Crystal record: RbNaO8Br2 (R3m)

RbNaO8Br2 was modelled from RbNaO8Cl2 (R3m; itself made from RbO4Cl by substitution) by replacing Cl by Br.

Method
Quantum ESPRESSO relaxed the cell in PBE+D3(BJ), with GBRV 1.5 ultrasoft PBE pseudopotentials, cutoffs of 40 Ry for the orbitals and 320 Ry for the density, and Gaussian smearing of 0.02 eV. That geometry also served for the hybrid PBE0@PBE (GPAW).

Computing times, on virtual CPUs of a shared server
Method | k-points | One run
PBE+D3(BJ) (Quantum ESPRESSO) | 6×6×6 | 2.2 min on 4 CPUs
PBE0@PBE (GPAW) | 3×3×3 | not given
One run is the wall time to compute the 12-atom cell from scratch, at fixed geometry with those k-points, plus any analysis of its bands, orbitals and charges, which differs between methods.

A machine-learned potential finds that this structure, once disturbed, distorts and gains at least 79 meV per atom. The formation energy's elemental references include the Br2 molecule.

Structure
The crystal is trigonal (R3m). Its primitive cell in fractional coordinates:
a, b, c = 5.729, 5.729, 9.569 Å; α, β, γ = 107.42°, 90°, 60°
O 0.1869 0.6261 0.4392
O 0.4266 0.6199 0.1933
O 0.4266 0.1469 0.1933
O 0.9535 0.6199 0.1933
O 0.6818 0.6364 0.9546
O 0.9215 0.6299 0.7084
O 0.9215 0.157 0.7084
O 0.4486 0.6299 0.7084
Na 0.032 0.9361 0.9041
Br 0.2489 0.5022 0.2533
Br 0.7427 0.5146 0.7719
Rb 0.5095 0.981 0.4715

Properties
Band gap (eV): PBE+D3(BJ) gives 2.23, PBE0@PBE gives 5.06
Formation energy (eV/atom): PBE+D3(BJ) gives −0.297
Volume per atom (Å³): PBE+D3(BJ) gives 21.27
Harmonic-mean electron mass (m_e): PBE+D3(BJ) gives 0.707

In PBE+D3(BJ) the gap is direct; the valence edge is mainly O p. In VASP, PBE+D3(BJ) gives a formation energy of −0.356 eV/atom. The machine-learned potential MACE-MPA-0+D3(BJ) disagrees on the formation energy, giving −0.522 eV/atom.

Stability
At 0 K, the machine-learned potential MACE-MPA-0+D3(BJ) finds it unstable, with imaginary vibration at the zone centre (down to 126i cm⁻¹).